Tetragonal Sr2HfNbSe6 from first principles

Sr2HfNbSe6 was derived from Sr2HfNbO6 (P4mm; itself made from SrHfO3 by substitution) by replacing O by Se.

r2SCAN: meta-GGA DFT (VASP), gave the structure
HSE06: hybrid DFT (VASP), at the r2SCAN geometry
PBEsol: plane-wave DFT (VASP), relaxed for itself

Computing times, on virtual CPUs of a shared Intel Xeon server
Method | k-points | One run
r2SCAN (VASP) | 7×7×4 | not given
r2SCAN (GPAW) | 7×7×4 | 5.2 min on 8 CPUs
PBEsol (VASP) | 7×7×4 | not given
MN15-L (VASP) | 7×7×4 | not given
r2SCAN+rVV10 (VASP) | 7×7×4 | not given
HSE06 (VASP) | 6×6×4 | not given
HSE12s (VASP) | 6×6×4 | not given
One run is the wall time to compute the 10-atom cell from scratch, at fixed geometry with those k-points, plus any analysis of its bands, orbitals and charges, which differs between methods. HSE06 (VASP) takes its exact exchange from every second k-point along each axis.

A machine-learned potential finds that this structure, once disturbed, distorts and gains at least 149 meV per atom. HSE06 tends to make a metal's bands too wide and its moments too large, so a GGA is often nearer to measurement. The density of states is a broadened average over interpolated bands, and can be 20% or more from the value at the Fermi level itself. A review of the runs doubts the density of states from HSE06 (VASP) and HSE12s (VASP), as the k-mesh, or the interpolation on it, may be too coarse.

The crystal is tetragonal (P4/mmm). Its primitive cell in JSON:
{"lattice_angstrom": [[5.1283, 0.0, 0.0], [0.0, 5.1283, 0.0], [0.0, 0.0, 10.2804]], "species": ["Se", "Se", "Se", "Se", "Se", "Se", "Sr", "Sr", "Nb", "Hf"], "fractional": [[0.5, 0.0, 0.4944], [0.0, 0.5, 0.4944], [0.0, 0.0, 0.2464], [0.5, 0.0, 0.9944], [0.0, 0.5, 0.9944], [0.0, 0.0, 0.7424], [0.5, 0.5, 0.2431], [0.5, 0.5, 0.7457], [0.0, 0.0, 0.4944], [0.0, 0.0, 0.9944]]}

Property | Method and value
Formation energy (eV/atom) | r2SCAN gives −1.457, PBEsol gives −1.234
Volume per atom (Å³) | r2SCAN gives 27.04, PBEsol gives 26.34
Density of states at E_F (states/eV per atom) | r2SCAN gives 0.27, HSE06 gives 0.15, PBEsol gives 0.28

It has no band gap in r2SCAN, and the states at the Fermi level are mainly Nb d. It has none in HSE06 or HSE12s either.

At 0 K, the machine-learned potential MACE-MPA-0 finds it unstable, with imaginary vibration at the zone centre (down to 66i cm⁻¹).